Computed properties of Li2GdIn (Fm-3m)

Li2GdIn was modelled from Li2LaIn (Fm-3m) by replacing La by Gd.

How was it computed?
The geometry is from PBE (VASP, 520 eV cutoff) under symmetry constraints. Values from the machine-learned potential PET-OMat-S and SCAN (VASP) follow a separate relaxation.

Computing times, on virtual CPUs of a shared server
Method | k-points | One run
PBE (VASP) | 9×9×9 | 1.7 min on 4 CPUs
SCAN (VASP) | 9×9×9 | 4.4 min on 8 CPUs
PET-OMat-S | n/a | under 1 s on 1 CPU
One run is the wall time to compute the 4-atom cell from scratch, at fixed geometry with those k-points, plus any analysis of its bands, orbitals and charges, which differs between methods.

The density of states is a broadened average over interpolated bands, and can be 20% or more from the value at the Fermi level itself. The orbitals' densities at the program's own Fermi level add up to more than the PBE density of states. Two such values in three are over 10% too low, and some by half. PBE: Without U the 4f levels lie too near the Fermi level. SCAN: Without U the 4f levels lie too near the Fermi level. The Fermi velocity is from interpolated bands, which at times puts it 10 to 20% too low. Bulk Li2GdIn was computed with parallel spins. At its relaxed geometry under PBE, the lower of two antiparallel starts ends within 15 meV per magnetic atom, so the true order is left open. A review of the runs doubts the density of states and mean Fermi velocity, as the average over energy may be far from the value at the Fermi level itself, and can even change the other way.

Where are the atoms?
The crystal is cubic (Fm-3m). Its primitive cell in fractional coordinates:
a, b, c = 4.892, 4.892, 4.892 Å; α, β, γ = 60°, 60°, 60°
Li 0.75 0.75 0.75
Li 0.25 0.25 0.25
In 0 0 0
Gd 0.5 0.5 0.5

What does the calculation predict?
Property | PBE | PET-OMat-S | SCAN
Formation energy (eV/atom) | −0.304 | −0.317 | n/a
Spin moment per atom (μB) | 1.77 | n/a | 1.79
Volume per atom (Å³) | 20.70 | 20.70 | 20.04
Bulk modulus (GPa) | n/a | 41 | n/a
Density of states at E_F (states/eV per atom) | 0.33 | n/a | 0.21
Mean Fermi velocity (10⁵ m/s) | 2.6 | n/a | 5.0

It has no band gap in PBE, and the states at the Fermi level are mainly Gd f. PW91+U in the program ABINIT has no result, as it failed a test of convergence.

What is known of its stability?
At 0 K, PET-OMat-S finds no imaginary vibration in a supercell of 32 atoms.